Relaxed structures: TaNbAsP

Films of TaNbAsP with (010) faces were cut to different thicknesses. Each has the bulk's composition, and bare surfaces. Indices refer to the conventional cell of the ordered crystal (Imm2). The in-plane lattice was held at the bulk's, and all atoms relaxed.

TaNbAsP (Imm2), relaxed in PBEsol (VASP):
{"group": "Imm2", "cell": {"a": 3.345, "b": 3.405, "c": 11.441}, "sites": [["As", "2a", 0, 0, 0.0827], ["Nb", "2a", 0, 0, 0.4957], ["P", "2b", 0, 0.5, 0.8321], ["Ta", "2b", 0, 0.5, 0.2547]]}

The (010) surface of TaNbAsP (Imm2), 3.4 Å film, relaxed in PBEsol (VASP):
8
Lattice="11.4407 0 0 0 3.3445 0 0 0 14.7023" pbc="T T F"
As 4.516 1.672 4.927
Nb 5.688 0 6.605
Ta 3.37 1.672 7.12
P 7.416 1.672 7.16
P 1.696 0 7.543
Ta 9.091 0 7.582
Nb 11.409 1.672 8.097
As 10.236 0 9.775

The (010) surface of TaNbAsP (Imm2), 6.8 Å film, relaxed in PBEsol (VASP):
16
Lattice="11.4407 0 0 0 3.3445 0 0 0 18.1069" pbc="T T F"
As 4.658 1.672 6.265
P 1.647 0 6.516
Nb 11.292 1.672 6.715
Ta 8.847 0 6.77
Nb 5.851 0 7.928
Ta 2.772 1.672 8.016
P 7.769 1.672 8.243
As 10.585 0 8.523
As 4.865 1.672 9.584
P 2.049 0 9.864
Ta 8.493 0 10.091
Nb 0.131 1.672 10.179
Ta 3.127 1.672 11.337
Nb 5.571 0 11.392
P 7.368 1.672 11.591
As 10.378 0 11.841
